Relaxed structures: Ta2V2C3

In Ta2V2C3, every Ta atom was replaced by Ti, Zr or Mo. Each began in the structure of Ta2V2C3, and the atoms and the lattice relaxed within its symmetry.

Ta2V2C3 (R3m), relaxed in r2SCAN (VASP):
{"group": "R3m", "cell": {"a": 3.022, "c": 29.527}, "sites": [["C", "3a", 0, 0, 0.0076], ["C", "3a", 0, 0, 0.4992], ["C", "3a", 0, 0, 0.9128], ["Ta", "3a", 0, 0, 0.6261], ["Ta", "3a", 0, 0, 0.7901], ["V", "3a", 0, 0, 0.2047], ["V", "3a", 0, 0, 0.3744]]}

Ta2V2C3 (R3m), relaxed in PBEsol (VASP):
{"group": "R3m", "cell": {"a": 3.006, "c": 29.288}, "sites": [["C", "3a", 0, 0, 0.0873], ["C", "3a", 0, 0, 0.5007], ["C", "3a", 0, 0, 0.9926], ["Ta", "3a", 0, 0, 0.2099], ["Ta", "3a", 0, 0, 0.3738], ["V", "3a", 0, 0, 0.6256], ["V", "3a", 0, 0, 0.7951]]}

Ti2V2C3 (R3m), relaxed in r2SCAN (VASP):
{"group": "R3m", "cell": {"a": 3.009, "c": 28.484}, "sites": [["C", "3a", 0, 0, 0.0068], ["C", "3a", 0, 0, 0.4981], ["C", "3a", 0, 0, 0.9141], ["Ti", "3a", 0, 0, 0.6235], ["Ti", "3a", 0, 0, 0.792], ["V", "3a", 0, 0, 0.2074], ["V", "3a", 0, 0, 0.3732]]}

Zr2V2C3 (R3m), relaxed in PBEsol (VASP):
{"group": "R3m", "cell": {"a": 3.122, "c": 29.76}, "sites": [["C", "3a", 0, 0, 0.0894], ["C", "3a", 0, 0, 0.4984], ["C", "3a", 0, 0, 0.9908], ["V", "3a", 0, 0, 0.6281], ["V", "3a", 0, 0, 0.7932], ["Zr", "3a", 0, 0, 0.208], ["Zr", "3a", 0, 0, 0.3771]]}

Mo2V2C3 (R3m), relaxed in PBEsol (VASP):
{"group": "R3m", "cell": {"a": 2.949, "c": 28.704}, "sites": [["C", "3a", 0, 0, 0.0066], ["C", "3a", 0, 0, 0.497], ["C", "3a", 0, 0, 0.9137], ["Mo", "3a", 0, 0, 0.6269], ["Mo", "3a", 0, 0, 0.7895], ["V", "3a", 0, 0, 0.2046], ["V", "3a", 0, 0, 0.3766]]}

Zr2V2C3 (R3m), held on the lattice of Ta2V2C3, relaxed in r2SCAN (VASP):
{"group": "R3m", "cell": {"a": 3.022, "c": 29.526}, "sites": [["C", "3a", 0, 0, 0.0099], ["C", "3a", 0, 0, 0.5011], ["C", "3a", 0, 0, 0.9103], ["V", "3a", 0, 0, 0.2062], ["V", "3a", 0, 0, 0.3742], ["Zr", "3a", 0, 0, 0.6238], ["Zr", "3a", 0, 0, 0.7896]]}

Zr2V2C3 (R3m), held on the lattice of Ta2V2C3, relaxed in PBEsol (VASP):
{"group": "R3m", "cell": {"a": 3.006, "c": 29.288}, "sites": [["C", "3a", 0, 0, 0.0898], ["C", "3a", 0, 0, 0.4989], ["C", "3a", 0, 0, 0.9903], ["V", "3a", 0, 0, 0.6257], ["V", "3a", 0, 0, 0.7939], ["Zr", "3a", 0, 0, 0.2104], ["Zr", "3a", 0, 0, 0.3761]]}
